Trigonal Sn2HgZn3Te6 from first principles

Sn2HgZn3Te6 was derived from Cd2HgZn3S6 (P3m1; itself made from ZnS by substitution) by replacing S by Te, then replacing Cd by Sn.

Method
Our DFT code relaxed the cell in r2SCAN, with our DFT code's soft PAW datasets, plane waves to 500 eV, Gaussian smearing of 0.02 eV. A copy was also relaxed with the hybrid HSE06 (our DFT code) and PBEsol (our DFT code).

Computing times, on virtual CPUs of a shared Intel Xeon server
Method | k-points | One run
r2SCAN (our DFT code) | 7×7×1 | 3 min on 2 CPUs
PBEsol (our DFT code) | 7×7×1 | 2.5 min on 1 CPU
GLLB-SC (GPAW) | 7×7×1 | not given
MS0 (VASP) | 7×7×1 | not given
PBEsol0 (VASP) | 4×4×1 | not given
HSE06 (our DFT code) | 4×4×1 | 9.1 min on 2 CPUs
One run is the wall time to compute the 12-atom cell from scratch, at fixed geometry with those k-points, plus any analysis of its bands, orbitals and charges, which differs between methods. Semilocal runs correct the energies, forces and stresses of HSE06 (our DFT code) for a coarse k-mesh, and a single run's time leaves them out.

A machine-learned potential finds that this structure, once disturbed, distorts and gains at least 51 meV per atom. Spin-orbit coupling is left out of the properties listed below, though the crystal holds Hg and Te. The HSE06 k-mesh is coarse, which can put its gap about 0.05 eV off.

Structure
The crystal is trigonal (P3m1). Its primitive cell in POSCAR format:
Sn2HgZn3Te6
1.0
2.204 0 3.8174
-4.408 0 0
0 -24.485 0
Te Zn Sn Hg
6 3 2 1
Direct
0.3333 0.6667 0.9169
0.6667 0.3333 0.4694
0.6667 0.3333 0.7743
0.3333 0.6667 0.3263
0 0 0.6315
0 0 0.1208
0.3333 0.6667 0.8056
0.6667 0.3333 0.3593
0.6667 0.3333 0.6633
0.3333 0.6667 0.1867
0 0 0.9821
0 0 0.5137

Zn has 4 Te at 2.66 to 2.73 Å; Sn has 4 Te at 3.00 to 3.42 Å; Hg has 4 Te at 2.77 to 2.89 Å.

Properties
Band gap (eV): r2SCAN gives 0.18, HSE06 gives 0.55, PBEsol gives 0.17
Formation energy (eV/atom): r2SCAN gives −0.294, HSE06 gives −0.340, PBEsol gives −0.196
Volume per atom (Å³): r2SCAN gives 34.33, HSE06 gives 34.66, PBEsol gives 33.22
Highest TO phonon at Γ (cm⁻¹): r2SCAN gives 174, PBEsol gives 178

The hybrid PBEsol0 in the program VASP disagrees on the band gap, giving 1.05 eV.

Stability
At 0 K, r2SCAN finds a vibration that is very soft or unstable.